Relaxed structures: UPd2S4

One point defect at a time was put into UPd2S4: Pd vacancy; S-on-Pd antisite. The perfect cell has 28 atoms. In each cell the atoms and the lattice relaxed.

A neutral Pd vacancy in UPd2S4 (C2/c), 28-atom cell, spin-polarized, relaxed in PBEsol (VASP):
27
Lattice="-3.292 -3.3999 -5.8754 -3.3186 -3.296 5.8317 -6.4081 6.4896 0.0724" pbc="T T T"
Pd -6.586 1.476 -4.399
S -4.472 -4.263 -3.55
S -8.297 4.17 -3.526
U -3.183 -0.158 -2.892
S -7.641 1.095 -2.353
S -5.592 -1.292 -2.309
Pd -4.878 -3.308 -1.462
Pd -4.879 3.128 -1.444
Pd -8.083 3.154 -1.416
S -10.641 1.083 -0.699
S -8.849 -1.414 -0.599
S -2.116 -1.275 -0.552
S -4.166 1.111 -0.596
U -6.574 -0.023 -0.014
U -12.797 -0.11 0.071
S -7.805 -4.367 0.62
S -5.219 -2.345 0.644
S -5.285 4.082 0.645
S -7.869 2.139 0.694
Pd -3.171 -1.657 1.494
Pd -3.233 1.61 1.485
S -7.857 -1.132 2.282
S -5.271 0.891 2.306
U -6.687 3.123 2.928
S -4.227 -2.063 3.526
S -8.843 1.93 3.697
Pd -4.892 -0.038 4.401

A neutral Pd vacancy in UPd2S4 (C2/c), 28-atom cell, spin-polarized, relaxed in r2SCAN (our DFT code):
27
Lattice="-3.4019 -3.4145 -5.9246 -3.3873 -3.4211 5.9209 -6.6167 6.6601 -0.0126" pbc="T T T"
Pd -6.758 1.609 -4.455
S -4.694 -4.416 -3.583
S -8.736 4.26 -3.591
S -5.708 -1.405 -2.355
S -7.837 1.184 -2.406
Pd -5.063 -3.466 -1.482
Pd -8.337 3.265 -1.493
S -10.989 1.116 -0.7
S -9.104 -1.439 -0.608
S -2.221 -1.314 -0.567
S -4.35 1.275 -0.619
U -13.213 -0.103 0.008
U -6.732 -0.061 -0.001
S -8.077 -4.498 0.587
S -5.356 -2.443 0.62
S -7.939 2.27 0.605
S -5.364 4.286 0.61
Pd -3.301 -1.739 1.482
Pd -3.328 1.642 1.476
S -8.089 -1.108 2.328
S -5.368 0.947 2.36
U -6.713 -3.49 2.948
U -6.849 3.212 2.926
S -4.341 -2.112 3.556
S -9.073 1.993 3.634
Pd -8.383 -0.085 4.43
Pd -5.022 -0.068 4.436

A neutral S-on-Pd antisite in UPd2S4 (C2/c), 28-atom cell, spin-polarized, relaxed in PBEsol (VASP):
28
Lattice="-3.3254 -3.063 -5.8616 -3.3424 -3.0398 5.8569 -7.1154 6.5522 0.0235" pbc="T T T"
Pd -6.878 1.697 -4.34
S -4.663 -4.038 -3.596
S -9.162 4.418 -3.552
U -3.5 0.105 -2.937
U -10.284 0.37 -2.871
S -5.865 -1.09 -2.281
S -7.851 1.458 -2.256
Pd -5.044 -3.098 -1.472
Pd -8.724 3.442 -1.446
S -2.483 -1.126 -0.659
S -9.269 -0.904 -0.558
S -4.468 1.421 -0.634
S -11.378 1.473 -0.551
U -0.049 -0.038 -0.045
U -6.833 0.226 0.021
S -8.089 -3.902 0.618
S -5.507 -2.069 0.605
S -8.287 2.465 0.66
S -5.67 4.37 0.681
Pd -3.455 -1.366 1.424
Pd -3.504 1.697 1.473
S -10.395 1.922 1.482
S -8.169 -0.639 2.336
S -5.586 1.193 2.323
S -4.406 -1.805 3.499
S -9.413 2.371 3.516
Pd -5.175 0.177 4.401
Pd -8.631 0.39 4.413

A neutral S-on-Pd antisite in UPd2S4 (C2/c), 28-atom cell, spin-polarized, relaxed in r2SCAN (our DFT code):
28
Lattice="-3.4097 -3.3714 -5.9427 -3.3996 -3.3336 5.9159 -6.9005 6.799 0.0154" pbc="T T T"
Pd -6.861 1.672 -4.431
S -4.763 -4.389 -3.591
S -8.992 4.444 -3.562
U -10.271 0.044 -2.963
U -3.449 0.023 -2.962
S -5.828 -1.318 -2.366
S -7.888 1.382 -2.352
Pd -5.124 -3.363 -1.5
Pd -8.593 3.43 -1.479
S -9.235 -1.283 -0.598
S -2.397 -1.321 -0.621
S -11.311 1.394 -0.614
S -4.457 1.379 -0.608
U -6.836 0.038 -0.011
S -8.187 -4.342 0.587
S -5.474 -2.32 0.585
S -8.194 2.416 0.605
S -5.522 4.45 0.618
Pd -3.423 -1.611 1.458
Pd -3.438 1.716 1.485
S -10.292 1.763 1.479
S -8.211 -0.953 2.358
S -5.498 1.069 2.356
S -4.449 -1.989 3.54
S -9.274 2.133 3.572
Pd -5.137 0.049 4.443
Pd -8.561 0.091 4.443
U -3.413 -3.316 5.906
